Relaxed structures: CaCl2

The amount of S in CaCl2 was varied, by putting it in place of one Cl atom in cells of 24, 12 and 6 atoms. In each cell the atoms and the lattice relaxed.

S substituting for Cl in CaCl2 (Pnnm), 6.25% S, spin-polarized, relaxed in PBEsol (VASP):
24
Lattice="-6.4594 6.1933 0 6.4165 6.1505 0 0.0215 -6.1719 -8.2528" pbc="T T T"
Cl -2.186 -1.611 -8.244
Ca -6.417 0.006 -8.245
Cl -4.252 1.66 -8.234
Cl 2.171 1.655 -8.241
Cl 1.002 -1.456 -6.19
Cl 5.394 1.396 -6.19
S -1.084 1.459 -6.19
Ca 3.235 3.075 -6.19
Ca -3.255 3.178 -6.19
Cl 0.956 4.622 -6.19
Ca 0.023 -0.008 -4.098
Cl -4.252 1.66 -4.145
Cl 2.171 1.655 -4.138
Cl 4.23 4.539 -4.135
Cl -2.217 4.576 -4.1
Ca 0 6.156 -4.134
Ca -3.21 3.083 -2.066
Ca 3.228 3.061 -2.061
Cl 1.044 4.711 -2.086
Cl -1.054 7.608 -2.096
Cl -1.032 1.436 -2.031
Cl -5.394 4.732 -2.04
Cl 4.221 4.555 -0.027
Ca 0.001 6.164 -0.028

S substituting for Cl in CaCl2 (Pnnm), 12.5% S, spin-polarized, relaxed in PBEsol (VASP):
12
Lattice="-0.0669 6.0482 4.1327 0.0669 -6.0482 4.1327 6.4653 -0.0668 4.1327" pbc="T T T"
Cl 0.838 -1.721 2.066
Cl 4.208 -1.526 4.003
Cl 2.238 1.56 4.031
Ca 0.043 -0.016 4.126
Ca 3.358 -2.904 6.199
Cl 1.07 -1.445 6.199
Cl 5.397 1.305 6.199
Ca 3.17 2.894 6.199
Ca 0.043 -0.016 8.272
Cl 4.208 -1.526 8.395
Cl 2.238 1.56 8.367
S 5.518 1.501 10.332

S substituting for Cl in CaCl2 (Pnnm), 25% S, spin-polarized, relaxed in PBEsol (VASP):
6
Lattice="0 0 -4.1456 0.1171 -5.9087 0 -6.5279 0.1175 0" pbc="T T T"
S -0.837 -4.381 -2.073
Ca -3.156 -2.849 -2.073
Cl -5.663 -1.606 -2.073
Cl -4.114 -4.319 0
Cl -2.326 -1.297 0
Ca -6.459 0.092 0
